Relaxed structures: Pt2Ag5

The outermost plane of Ag on both faces of a (100) film of Pt2Ag5 was replaced by Li, Au or Hg. The film has 14 atoms in its cell. They relaxed, at the in-plane lattice that an earlier step gave it.

A (100) film of Pt2Ag5, about 9 Å thick ({310} on the underlying cubic axes), relaxed in PBEsol (VASP):
14
Lattice="4.0193 0 0 0 6.2471 0 0 0 21.3498" pbc="T T F"
Pt 0 5.005 6.749
Ag 2.01 3.21 7.137
Ag 0 1.33 7.715
Ag 2.01 5.743 8.436
Ag 0 3.804 9.13
Ag 2.01 1.951 9.708
Pt 0 0.059 10.343
Pt 2.01 4.488 11.007
Ag 0 2.596 11.642
Ag 2.01 0.743 12.22
Ag 0 5.052 12.914
Ag 2.01 3.217 13.634
Ag 0 1.338 14.212
Pt 2.01 5.79 14.601

A (100) film of Pt2Ag5, about 9 Å thick ({310} on the underlying cubic axes), with Li for the outermost Ag, relaxed in PBEsol (VASP):
14
Lattice="4.0193 0 0 0 6.2471 0 0 0 20.8524" pbc="T T F"
Pt 0 5.073 6.504
Li 2.01 3.393 6.752
Ag 0 1.347 7.569
Ag 2.01 5.725 8.198
Ag 0 3.813 8.844
Ag 2.01 1.968 9.468
Pt 0 0.059 10.11
Pt 2.01 4.489 10.743
Ag 0 2.58 11.384
Ag 2.01 0.734 12.008
Ag 0 5.07 12.654
Ag 2.01 3.2 13.283
Li 0 1.154 14.1
Pt 2.01 5.722 14.348

A (100) film of Pt2Ag5, about 9 Å thick ({310} on the underlying cubic axes), with Au for the outermost Ag, relaxed in PBEsol (VASP):
14
Lattice="4.0193 0 0 0 6.2471 0 0 0 20.8524" pbc="T T F"
Pt 0 4.939 6.5
Au 2.01 3.198 6.924
Ag 0 1.314 7.395
Ag 2.01 5.748 8.181
Ag 0 3.792 8.906
Ag 2.01 1.942 9.451
Pt 0 0.057 10.084
Pt 2.01 4.491 10.769
Ag 0 2.605 11.402
Ag 2.01 0.755 11.946
Ag 0 5.047 12.671
Ag 2.01 3.233 13.457
Au 0 1.349 13.928
Pt 2.01 5.856 14.352

A (100) film of Pt2Ag5, about 9 Å thick ({310} on the underlying cubic axes), with Hg for the outermost Ag, relaxed in PBEsol (VASP):
14
Lattice="4.0193 0 0 0 6.2471 0 0 0 20.8524" pbc="T T F"
Pt 0 4.978 6.515
Hg 2.01 3.153 6.576
Ag 0 1.324 7.444
Ag 2.01 5.735 8.189
Ag 0 3.8 8.901
Ag 2.01 1.956 9.451
Pt 0 0.062 10.074
Pt 2.01 4.486 10.778
Ag 0 2.591 11.401
Ag 2.01 0.748 11.951
Ag 0 5.06 12.663
Ag 2.01 3.224 13.409
Hg 0 1.394 14.277
Pt 2.01 5.817 14.337
